Relaxed structures: Co2Cu5

The amount of Ga in Co2Cu5 was varied, by putting it in place of one Co atom in cells of 28 and 14 atoms. In each cell the atoms and the lattice relaxed.

Ga substituting for Co in Co2Cu5 (R-3m), 12.5% Ga, spin-polarized, relaxed in r2SCAN:
{"group": "R3m", "cell": {"a": 5.035, "c": 43.462}, "sites": [["Co", "3a", 0, 0, 0.856], ["Co", "9b", 0.1676, 0.3351, 0.4776], ["Co", "9b", 0.1682, 0.3365, 0.1903], ["Cu", "3a", 0, 0, 0.2856], ["Cu", "3a", 0, 0, 0.4292], ["Cu", "3a", 0, 0, 0.5713], ["Cu", "3a", 0, 0, 0.7139], ["Cu", "3a", 0, 0, 0.9999], ["Cu", "9b", 0, 0.5, 0.2857], ["Cu", "9b", 0.0004, 0.5002, 0.9999], ["Cu", "9b", 0.0004, 0.5002, 0.5713], ["Cu", "9b", 0.0032, 0.5016, 0.4283], ["Cu", "9b", 0.1669, 0.3338, 0.0476], ["Ga", "3a", 0, 0, 0.1423]]}

Ga substituting for Co in Co2Cu5 (R-3m), 12.5% Ga, spin-polarized, relaxed in PBEsol:
{"group": "R3m", "cell": {"a": 5.008, "c": 43.097}, "sites": [["Co", "3a", 0, 0, 0.8554], ["Co", "9b", 0.0017, 0.5009, 0.1448], ["Co", "9b", 0.1696, 0.3392, 0.1898], ["Cu", "3a", 0, 0, 0.2852], ["Cu", "3a", 0, 0, 0.4296], ["Cu", "3a", 0, 0, 0.5709], ["Cu", "3a", 0, 0, 0.7141], ["Cu", "3a", 0, 0, 0.9999], ["Cu", "9b", 0.0001, 0.5, 0.2853], ["Cu", "9b", 0.0005, 0.5002, 0.9999], ["Cu", "9b", 0.0005, 0.5003, 0.5706], ["Cu", "9b", 0.0035, 0.5017, 0.4289], ["Cu", "9b", 0.1668, 0.3335, 0.0479], ["Ga", "3a", 0, 0, 0.1432]]}

Ga substituting for Co in Co2Cu5 (R-3m), 25% Ga, spin-polarized, relaxed in r2SCAN:
14
Lattice="2.5433 0 0 -1.2716 -2.2025 0 -1.2716 0.7342 -28.8623" pbc="T T T"
Co 0 0 -27.894
Cu 0 -1.468 -25.813
Cu -1.272 -0.734 -23.758
Cu 0 0 -21.705
Cu 0 -1.468 -19.651
Cu -1.272 -0.734 -17.591
Co 0 0 -15.535
Ga 0 -1.468 -13.413
Cu 1.272 -0.734 -11.255
Cu 0 0 -9.197
Cu 0 -1.468 -7.144
Cu 1.272 -0.734 -5.09
Cu 0 0 -3.036
Co 0 -1.468 -0.955

Ga substituting for Co in Co2Cu5 (R-3m), 25% Ga, spin-polarized, relaxed in PBEsol:
14
Lattice="2.533 0 0 -1.2665 -2.1937 0 -1.2665 0.7312 -28.5731" pbc="T T T"
Co 0 0 -27.621
Cu 0 -1.462 -25.56
Cu -1.267 -0.731 -23.511
Cu 0 0 -21.466
Cu 0 -1.462 -19.419
Cu -1.267 -0.731 -17.368
Co 0 0 -15.345
Ga 0 -1.462 -13.338
Cu 1.267 -0.731 -11.19
Cu 0 0 -9.134
Cu 0 -1.462 -7.088
Cu 1.267 -0.731 -5.043
Cu 0 0 -2.994
Co 0 -1.462 -0.933
